Crystal record: Ba2Ge2AsP3 (C2)

Ba2Ge2AsP3 was derived from BaGeP2 (I-42d) by replacing 25% of the P by As in an ordered pattern.

Structure relaxed by r2SCAN in the program VASP. Also run on that structure: the hybrid HSE06 (PySCF). Relaxed separately: PBEsol (GPAW).

Computing times, on virtual CPUs of a shared Intel Xeon server
Method | k-points | One run
r2SCAN (VASP) | 5×5×5 | not given
r2SCAN (GPAW) | 5×5×5 | 3.2 min on 2 CPUs
PBEsol (GPAW) | 5×5×5 | 84 s on 2 CPUs
r2SCAN+D3(BJ) (GPAW) | 5×5×5 | 2.7 min on 2 CPUs
CAM-B3LYP (VASP) | 3×3×3 | not given
HSE06 (PySCF) | 3×3×3 | not given
One run is the wall time to compute the 8-atom cell from scratch, at fixed geometry with those k-points, plus any analysis of its bands, orbitals and charges, which differs between methods.

The formation energy's elemental references include orthorhombic P.

Property | Method and value
Band gap (eV) | r2SCAN gives 0.70, HSE06 gives 1.03, PBEsol gives 0.24
Formation energy (eV/atom) | r2SCAN gives −0.708, PBEsol gives −0.581
Volume per atom (Å³) | r2SCAN gives 26.59, PBEsol gives 25.88
Bulk modulus (GPa) | r2SCAN gives 49, PBEsol gives 49
Harmonic-mean hole mass (m_e) | r2SCAN gives 0.38

In r2SCAN the gap is indirect; the valence edge is mainly P p and As p. CAM-B3LYP typically makes a semiconductor's gap 2.5 eV too wide. The hybrid CAM-B3LYP in the program VASP disagrees on the band gap, giving 3.45 eV.

At 0 K, PBEsol finds no imaginary vibration at the zone centre, though the machine-learned potential MACE-MPA-0 finds a vibration that is very soft or unstable.

data_Ba2Ge2AsP3
_symmetry_space_group_name_H-M 'C2'
_symmetry_Int_Tables_number 5
_cell_length_a 10.777
_cell_length_b 7.245
_cell_length_c 7.304
_cell_angle_alpha 90
_cell_angle_beta 131.76
_cell_angle_gamma 90
loop_
_atom_site_label
_atom_site_fract_x
_atom_site_fract_y
_atom_site_fract_z
As1 0 0.7812 0.5
P1 0.2521 0.8728 0.155
P2 0 0.4688 0
Ge1 0.3716 0.1217 0.1155
Ba1 0.1271 0.1305 0.374